Crystal record: Sc6Mn6OsGa16 (Immm)

The starting structure is that of Sc6Os7Ga16 (Fm-3m), with the Os on one of its sites replaced by Mn.

Method
VASP relaxed the atoms and the lattice in PBE, with PBE PAW potentials (Sc_sv, Mn_pv, Ga_d, Os), a 520 eV cutoff, Gaussian smearing of 0.1 eV and 4×4×4 k-points along the computed cell's own vectors. The spins are collinear and spin–orbit coupling is left out, so no moment has an orbital part. An atom's moment is the part within a sphere round it, so the atoms' moments needn't add up to the cell's. In a test, such moments on V to Ni lay typically 0.2 to 0.4 μB from measured ordered moments. In a test, a search of spin orders like the one below ended with antiparallel spins for three in four known antiferromagnets, and with parallel ones for seven in eight ferromagnets.

Computing times, on virtual CPUs of a shared server
Method | k-points | Work | Runs | Total CPU time
PBE (VASP) | 4×4×4 | 1 cell of 29 atoms, relaxed | 7 | 16 h
A total includes any relaxation, mostly from another method's geometry, and further runs for band edges, spin states, other properties or references, whose cells and meshes can differ.

The relaxed crystal lies within 0.1 Å of the higher symmetry I4/mmm. In a test of crystals so near a higher symmetry, about one in twenty had stopped over 1 meV per atom short of its minimum. The PBE formation energy is against the pure elements, each relaxed by the same method, and has no fitted corrections. In a test on known compounds, such values lay typically 0.05 eV per atom from measured enthalpies, and over 0.18 in one case of ten. It doesn't show whether the crystal is stable against other compounds.

Structure
The crystal is orthorhombic, Immm (No. 71), with a = 8.695 Å, b = 8.723 Å, c = 12.626 Å. These and the sites are of the conventional cell, and the computed one has 29 atoms.

Element | Site | Position | Spin moment in PBE (μB)
Sc | 8n | 0.2768, 0.2736, 0 | −0.09
Sc | 4i | 0, 0, 0.2744 | −0.14
Mn | 8k | 1/4, 1/4, 1/4 | 2.70
Mn | 2d | 0, 1/2, 0 | 2.64
Mn | 2b | 1/2, 0, 0 | −2.48
Ga | 8l | 0, 0.2496, 0.1261 | −0.03
Ga | 8m | 0.2520, 0, 0.1255 | −0.01
Ga | 8l | 0, 0.3077, 0.3484 | −0.02
Ga | 8m | 0.3022, 0, 0.3507 | −0.04
Os | 2a | 0, 0, 0 | −0.07

Results
Property | Method and value
Net spin moment of the 29-atom cell | PBE gives 10.00 μB
Formation energy | PBE gives −0.302 eV/atom
Volume | PBE gives 16.51 Å³ per atom

In PBE the state given has antiparallel spins that don't cancel, and no gap or one of under 0.1 eV. Its spins started with sizes of 4 μB on Mn. The crystal was first relaxed from a start with parallel spins, and two other patterns of signs were then tried at that geometry. The lower lay 20 meV per atom of Mn below the first state, so it was relaxed in its turn and is the one given. The first had parallel spins, with a net moment of 13.35 μB for this cell. An order that wasn't tried may lie lower. The relaxation kept the symmetry of the atoms and their starting spins. Any distortions of under 0.02 Å were then averaged out. The crystal started in the space group Fm-3m and ended in Immm. That change may belong to this one state at 0 K, and need not be seen in a sample.